Relaxed structures: CaPtH4

Films of CaPtH4 were cut with (001), (100) or (110) faces. Each has the bulk's composition, and bare surfaces. Indices refer to the conventional cell of the ordered crystal (Immm). The in-plane lattice was held at the bulk's, and all atoms relaxed.

CaPtH4 (Immm), relaxed in r2SCAN+rVV10+SOC:
{"group": "Immm", "cell": {"a": 3.896, "b": 4.762, "c": 6.841}, "sites": [["Ca", "2a", 0, 0, 0], ["H", "8l", 0, 0.2464, 0.3343], ["Pt", "2c", 0, 0, 0.5]]}

The (001) surface of CaPtH4 (Immm), 10.2 Å film, relaxed in HSE06:
18
Lattice="3.9254 0 0 0 4.8194 0 0 0 22.0916" pbc="T T F"
H 0 1.134 6.375
H 0 3.685 6.375
Pt 0 0 7.55
Ca 1.963 2.41 7.722
H 0 1.186 8.692
H 0 3.634 8.692
H 1.963 1.225 9.921
H 1.963 3.594 9.921
Ca 0 0 11.046
Pt 1.963 2.41 11.046
H 1.963 1.225 12.17
H 1.963 3.594 12.17
H 0 1.186 13.4
H 0 3.634 13.4
Ca 1.963 2.41 14.37
Pt 0 0 14.542
H 0 1.134 15.717
H 0 3.685 15.717

The (001) surface of CaPtH4 (Immm), 10.2 Å film, relaxed in PBEsol:
18
Lattice="3.8513 0 0 0 4.7522 0 0 0 22.0916" pbc="T T F"
H 0 1.136 6.433
H 0 3.616 6.433
Pt 0 0 7.615
Ca 1.926 2.376 7.77
H 0 1.191 8.76
H 0 3.561 8.76
H 1.926 1.183 9.917
H 1.926 3.569 9.917
Ca 0 0 11.046
Pt 1.926 2.376 11.046
H 1.926 1.183 12.175
H 1.926 3.569 12.175
H 0 1.191 13.332
H 0 3.561 13.332
Ca 1.926 2.376 14.322
Pt 0 0 14.477
H 0 1.136 15.659
H 0 3.616 15.659

The (001) surface of CaPtH4 (Immm), 10.2 Å film, relaxed in r2SCAN:
18
Lattice="3.9176 0 0 0 4.7944 0 0 0 22.0916" pbc="T T F"
H 0 1.132 6.383
H 0 3.662 6.383
Pt 0 0 7.559
Ca 1.959 2.397 7.733
H 0 1.183 8.702
H 0 3.611 8.702
H 1.959 1.214 9.921
H 1.959 3.58 9.921
Ca 0 0 11.046
Pt 1.959 2.397 11.046
H 1.959 1.214 12.171
H 1.959 3.58 12.171
H 0 1.183 13.39
H 0 3.611 13.39
Ca 1.959 2.397 14.359
Pt 0 0 14.532
H 0 1.132 15.709
H 0 3.662 15.709

The (001) surface of CaPtH4 (Immm), 10.2 Å film, relaxed in r2SCAN+rVV10+SOC:
18
Lattice="3.8959 0 0 0 4.7621 0 0 0 22.0916" pbc="T T F"
H 0 1.13 6.406
H 0 3.632 6.406
Pt 0 0 7.584
Ca 1.948 2.381 7.748
H 0 1.18 8.725
H 0 3.583 8.725
H 1.948 1.199 9.922
H 1.948 3.563 9.922
Ca 0 0 11.046
Pt 1.948 2.381 11.046
H 1.948 1.199 12.169
H 1.948 3.563 12.169
H 0 1.18 13.366
H 0 3.583 13.366
Ca 1.948 2.381 14.344
Pt 0 0 14.508
H 0 1.13 15.685
H 0 3.632 15.685

The (100) surface of CaPtH4 (Immm), 11.6 Å film, relaxed in HSE06:
36
Lattice="4.8194 0 0 0 6.9311 0 0 0 22.6282" pbc="T T F"
H 1.259 1.177 6.223
H 3.56 1.177 6.223
H 1.259 5.754 6.223
H 3.56 5.754 6.223
Pt 2.41 0 6.272
Ca 2.41 3.466 6.706
Ca 0 0 8.091
H 1.168 2.324 8.431
H 3.651 2.324 8.431
Pt 0 3.466 8.421
H 1.168 4.607 8.431
H 3.651 4.607 8.431
Pt 2.41 0 10.287
H 1.236 1.136 10.282
H 3.584 1.136 10.282
H 1.236 5.795 10.282
H 3.584 5.795 10.282
Ca 2.41 3.466 10.487
Ca 0 0 12.141
H 1.174 2.33 12.346
H 3.645 2.33 12.346
Pt 0 3.466 12.341
H 1.174 4.601 12.346
H 3.645 4.601 12.346
Pt 2.41 0 14.207
H 1.241 1.142 14.198
H 3.578 1.142 14.198
H 1.241 5.789 14.198
H 3.578 5.789 14.198
Ca 2.41 3.466 14.537
Ca 0 0 15.922
H 1.15 2.289 16.405
H 3.669 2.289 16.405
Pt 0 3.466 16.356
H 1.15 4.642 16.405
H 3.669 4.642 16.405

The (100) surface of CaPtH4 (Immm), 11.6 Å film, relaxed in PBEsol:
36
Lattice="4.7522 0 0 0 6.813 0 0 0 22.6282" pbc="T T F"
H 1.214 1.171 6.324
H 3.538 1.171 6.324
H 1.214 5.642 6.324
H 3.538 5.642 6.324
Pt 2.376 0 6.391
Ca 2.376 3.406 6.771
Ca 0 0 8.194
H 1.178 2.261 8.496
H 3.574 2.261 8.496
Pt 0 3.406 8.488
H 1.178 4.552 8.496
H 3.574 4.552 8.496
Pt 2.376 0 10.304
H 1.192 1.138 10.299
H 3.56 1.138 10.299
H 1.192 5.675 10.299
H 3.56 5.675 10.299
Ca 2.376 3.406 10.483
Ca 0 0 12.146
H 1.184 2.268 12.329
H 3.568 2.268 12.329
Pt 0 3.406 12.324
H 1.184 4.545 12.329
H 3.568 4.545 12.329
Pt 2.376 0 14.14
H 1.198 1.146 14.132
H 3.554 1.146 14.132
H 1.198 5.667 14.132
H 3.554 5.667 14.132
Ca 2.376 3.406 14.435
Ca 0 0 15.857
Pt 0 3.406 16.238
H 1.162 2.235 16.304
H 3.59 2.235 16.304
H 1.162 4.578 16.304
H 3.59 4.578 16.304

The (100) surface of CaPtH4 (Immm), 11.6 Å film, relaxed in r2SCAN:
36
Lattice="4.7944 0 0 0 6.9051 0 0 0 22.6282" pbc="T T F"
H 1.249 1.177 6.234
H 3.546 1.177 6.234
H 1.249 5.728 6.234
H 3.546 5.728 6.234
Pt 2.397 0 6.291
Ca 2.397 3.453 6.708
Ca 0 0 8.113
H 1.167 2.31 8.438
H 3.627 2.31 8.438
Pt 0 3.453 8.429
H 1.167 4.595 8.438
H 3.627 4.595 8.438
Pt 2.397 0 10.292
H 1.224 1.136 10.286
H 3.57 1.136 10.286
H 1.224 5.769 10.286
H 3.57 5.769 10.286
Ca 2.397 3.453 10.481
Ca 0 0 12.147
H 1.173 2.317 12.342
H 3.621 2.317 12.342
Pt 0 3.453 12.337
H 1.173 4.588 12.342
H 3.621 4.588 12.342
Pt 2.397 0 14.199
H 1.23 1.143 14.19
H 3.564 1.143 14.19
H 1.23 5.763 14.19
H 3.564 5.763 14.19
Ca 2.397 3.453 14.515
Ca 0 0 15.92
Pt 0 3.453 16.337
H 1.148 2.276 16.394
H 3.646 2.276 16.394
H 1.148 4.629 16.394
H 3.646 4.629 16.394

The (100) surface of CaPtH4 (Immm), 11.6 Å film, relaxed in r2SCAN+rVV10+SOC:
36
Lattice="4.7621 0 0 0 6.8402 0 0 0 22.6282" pbc="T T F"
Pt 2.381 0 6.309
H 1.23 1.172 6.25
H 3.532 1.172 6.25
H 1.23 5.668 6.25
H 3.532 5.668 6.25
Ca 2.381 3.42 6.712
Ca 0 0 8.142
Pt 0 3.42 8.446
H 1.167 2.28 8.452
H 3.595 2.28 8.452
H 1.167 4.561 8.452
H 3.595 4.561 8.452
Pt 2.381 0 10.297
H 1.208 1.133 10.292
H 3.554 1.133 10.292
H 1.208 5.707 10.292
H 3.554 5.707 10.292
Ca 2.381 3.42 10.474
Ca 0 0 12.154
H 1.173 2.287 12.336
H 3.589 2.287 12.336
Pt 0 3.42 12.332
H 1.173 4.553 12.336
H 3.589 4.553 12.336
Pt 2.381 0 14.182
H 1.214 1.14 14.176
H 3.548 1.14 14.176
H 1.214 5.7 14.176
H 3.548 5.7 14.176
Ca 2.381 3.42 14.486
Ca 0 0 15.916
Pt 0 3.42 16.319
H 1.151 2.248 16.378
H 3.611 2.248 16.378
H 1.151 4.592 16.378
H 3.611 4.592 16.378

The (110) surface of CaPtH4 (Immm), 12.0 Å film, relaxed in HSE06:
24
Lattice="4.655 -0.0027 0 -0.5024 4.6278 0 0 0 23.4664" pbc="T T F"
H 3.884 0.841 6.285
H 0.419 3.952 6.285
Pt 3.657 4.073 7.102
Ca 1.542 1.718 7.304
H 3.927 2.657 7.883
H 2.22 4.19 7.883
H 2.699 1.299 9.517
H 1.002 2.823 9.517
Ca 3.331 3.71 10.137
Pt 1.241 1.382 10.261
H 4.443 1.449 10.991
H 0.964 4.573 10.991
H 4.29 3.091 12.476
H 2.612 4.597 12.476
Pt 2.837 3.16 13.206
Ca 0.747 0.832 13.329
H 3.077 1.719 13.95
H 1.379 3.243 13.95
H 1.858 0.352 15.583
H 0.151 1.885 15.583
Ca 2.536 2.825 16.162
Pt 0.421 0.469 16.365
H 3.659 0.59 17.181
H 0.194 3.701 17.181

The (110) surface of CaPtH4 (Immm), 12.0 Å film, relaxed in PBEsol:
24
Lattice="4.578 0 0 -0.4915 4.5515 0 0 0 23.4664" pbc="T T F"
H 3.794 0.828 6.348
H 0.416 3.861 6.348
Pt 3.581 3.989 7.183
Ca 1.507 1.679 7.375
H 3.853 2.567 7.971
H 2.139 4.106 7.971
H 2.691 1.285 9.544
H 0.989 2.813 9.544
Ca 3.279 3.653 10.166
Pt 1.226 1.366 10.294
H 4.341 1.432 11.026
H 0.957 4.47 11.026
H 3.056 0.001 12.441
H -0.328 3.039 12.441
Pt 2.787 3.105 13.172
Ca 0.734 0.817 13.3
H 3.025 1.657 13.922
H 1.323 3.185 13.922
H 1.875 0.364 15.496
H 0.161 1.903 15.496
Ca 2.506 2.792 16.091
Pt 0.432 0.481 16.283
H 3.598 0.609 17.118
H 0.219 3.642 17.118

The (110) surface of CaPtH4 (Immm), 12.0 Å film, relaxed in r2SCAN:
24
Lattice="4.6372 -0.003 0 -0.5009 4.61 0 0 0 23.4664" pbc="T T F"
H 3.845 0.819 6.279
H 0.401 3.911 6.279
Pt 3.632 4.046 7.114
Ca 1.524 1.698 7.319
H 3.913 2.638 7.904
H 2.203 4.173 7.904
H 2.696 1.295 9.525
H 0.998 2.819 9.525
Ca 3.32 3.698 10.142
Pt 1.238 1.379 10.268
H 4.423 1.447 10.998
H 0.963 4.552 10.998
H 4.277 3.075 12.469
H 2.598 4.582 12.469
Pt 2.824 3.145 13.198
Ca 0.742 0.826 13.324
H 3.064 1.705 13.941
H 1.366 3.229 13.941
H 1.86 0.351 15.563
H 0.15 1.886 15.563
Ca 2.538 2.827 16.148
Pt 0.43 0.479 16.353
H 3.661 0.614 17.188
H 0.217 3.706 17.188

The (110) surface of CaPtH4 (Immm), 12.0 Å film, relaxed in r2SCAN+rVV10+SOC:
24
Lattice="4.6001 0.0042 0 -0.4897 4.5739 0 0 0 23.4664" pbc="T T F"
H 3.794 0.808 6.284
H 0.396 3.859 6.284
Pt 3.599 4.009 7.131
Ca 1.509 1.681 7.329
H 3.883 2.611 7.932
H 2.179 4.141 7.932
H 2.683 1.286 9.53
H 0.99 2.806 9.53
Ca 3.297 3.673 10.153
Pt 1.23 1.37 10.276
H 4.379 1.444 11.006
H 0.965 4.509 11.006
H 4.258 3.057 12.46
H 2.582 4.562 12.46
Pt 2.807 3.127 13.191
Ca 0.74 0.824 13.314
H 3.046 1.69 13.937
H 1.354 3.21 13.937
H 1.858 0.355 15.534
H 0.154 1.885 15.534
Ca 2.527 2.815 16.138
Pt 0.438 0.488 16.336
H 3.641 0.637 17.182
H 0.243 3.688 17.182
